Relaxed structures: LiSc2Pt

In LiSc2Pt, every Sc atom was replaced by Zn, Y or Lu. Each began in the structure of LiSc2Pt, and the atoms and the lattice relaxed within its symmetry.

LiSc2Pt (Fm-3m), relaxed in WC (Quantum ESPRESSO):
{"group": "Fm-3m", "cell": {"a": 6.534}, "sites": [["Li", "4a", 0, 0, 0], ["Pt", "4b", 0, 0, 0.5], ["Sc", "8c", 0.25, 0.25, 0.25]]}

LiSc2Pt (Fm-3m), relaxed in SCAN (GPAW):
{"group": "Fm-3m", "cell": {"a": 6.562}, "sites": [["Li", "4a", 0, 0, 0], ["Pt", "4b", 0, 0, 0.5], ["Sc", "8c", 0.25, 0.25, 0.25]]}

LiZn2Pt (Fm-3m), relaxed in r2SCAN (VASP):
{"group": "Fm-3m", "cell": {"a": 6.043}, "sites": [["Li", "4a", 0, 0, 0], ["Pt", "4b", 0, 0, 0.5], ["Zn", "8c", 0.25, 0.25, 0.25]]}

LiZn2Pt (Fm-3m), relaxed in PBEsol (VASP):
{"group": "Fm-3m", "cell": {"a": 6.015}, "sites": [["Li", "4a", 0, 0, 0], ["Pt", "4b", 0, 0, 0.5], ["Zn", "8c", 0.25, 0.25, 0.25]]}

LiZn2Pt (Fm-3m), relaxed in SCAN (GPAW):
{"group": "Fm-3m", "cell": {"a": 5.978}, "sites": [["Li", "4a", 0, 0, 0], ["Pt", "4b", 0, 0, 0.5], ["Zn", "8c", 0.25, 0.25, 0.25]]}

LiY2Pt (Fm-3m), relaxed in r2SCAN (VASP):
{"group": "Fm-3m", "cell": {"a": 7.035}, "sites": [["Li", "4a", 0, 0, 0], ["Pt", "4b", 0, 0, 0.5], ["Y", "8c", 0.25, 0.25, 0.25]]}

LiY2Pt (Fm-3m), relaxed in PBEsol (VASP):
{"group": "Fm-3m", "cell": {"a": 6.956}, "sites": [["Li", "4a", 0, 0, 0], ["Pt", "4b", 0, 0, 0.5], ["Y", "8c", 0.25, 0.25, 0.25]]}

LiY2Pt (Fm-3m), relaxed in WC (Quantum ESPRESSO):
{"group": "Fm-3m", "cell": {"a": 6.967}, "sites": [["Li", "4a", 0, 0, 0], ["Pt", "4b", 0, 0, 0.5], ["Y", "8c", 0.25, 0.25, 0.25]]}

LiY2Pt (Fm-3m), relaxed in SCAN (GPAW):
{"group": "Fm-3m", "cell": {"a": 7.004}, "sites": [["Li", "4a", 0, 0, 0], ["Pt", "4b", 0, 0, 0.5], ["Y", "8c", 0.25, 0.25, 0.25]]}

LiLu2Pt (Fm-3m), relaxed in r2SCAN (VASP):
{"group": "Fm-3m", "cell": {"a": 6.852}, "sites": [["Li", "4a", 0, 0, 0], ["Lu", "8c", 0.25, 0.25, 0.25], ["Pt", "4b", 0, 0, 0.5]]}

LiLu2Pt (Fm-3m), relaxed in SCAN (GPAW):
{"group": "Fm-3m", "cell": {"a": 6.781}, "sites": [["Li", "4a", 0, 0, 0], ["Lu", "8c", 0.25, 0.25, 0.25], ["Pt", "4b", 0, 0, 0.5]]}

LiLu2Pt (Fm-3m), held on the lattice of LiSc2Pt, relaxed in r2SCAN (VASP):
{"group": "Fm-3m", "cell": {"a": 6.587}, "sites": [["Li", "4a", 0, 0, 0], ["Lu", "8c", 0.25, 0.25, 0.25], ["Pt", "4b", 0, 0, 0.5]]}

LiLu2Pt (Fm-3m), held on the lattice of LiSc2Pt, relaxed in PBEsol (VASP):
{"group": "Fm-3m", "cell": {"a": 6.529}, "sites": [["Li", "4a", 0, 0, 0], ["Lu", "8c", 0.25, 0.25, 0.25], ["Pt", "4b", 0, 0, 0.5]]}

LiLu2Pt (Fm-3m), held on the lattice of LiSc2Pt, relaxed in SCAN (GPAW):
{"group": "Fm-3m", "cell": {"a": 6.562}, "sites": [["Li", "4a", 0, 0, 0], ["Lu", "8c", 0.25, 0.25, 0.25], ["Pt", "4b", 0, 0, 0.5]]}
